Relaxed structures: BC2N

Hydrostatic pressure was applied to BC2N. The atoms and the lattice relaxed at each pressure.

BC2N (P2221), at 2 GPa, relaxed in PBE (VASP):
{"group": "P222_1", "cell": {"a": 3.595, "b": 3.644, "c": 3.601}, "sites": [["B", "2a", 0.2527, 0, 0], ["C", "2b", 0.255, 0.5, 0.5], ["C", "2d", 0.5, 0.2575, 0.25], ["N", "2c", 0, 0.2581, 0.75]]}

BC2N (P2221), at 4 GPa, relaxed in PBE (VASP):
{"group": "P222_1", "cell": {"a": 3.589, "b": 3.638, "c": 3.595}, "sites": [["B", "2a", 0.2526, 0, 0], ["C", "2b", 0.2549, 0.5, 0.5], ["C", "2d", 0.5, 0.2575, 0.25], ["N", "2c", 0, 0.2581, 0.75]]}

BC2N (P2221), at 6 GPa, relaxed in PBE (VASP):
{"group": "P222_1", "cell": {"a": 3.583, "b": 3.632, "c": 3.589}, "sites": [["B", "2a", 0.2525, 0, 0], ["C", "2b", 0.2548, 0.5, 0.5], ["C", "2d", 0.5, 0.2575, 0.25], ["N", "2c", 0, 0.2581, 0.75]]}
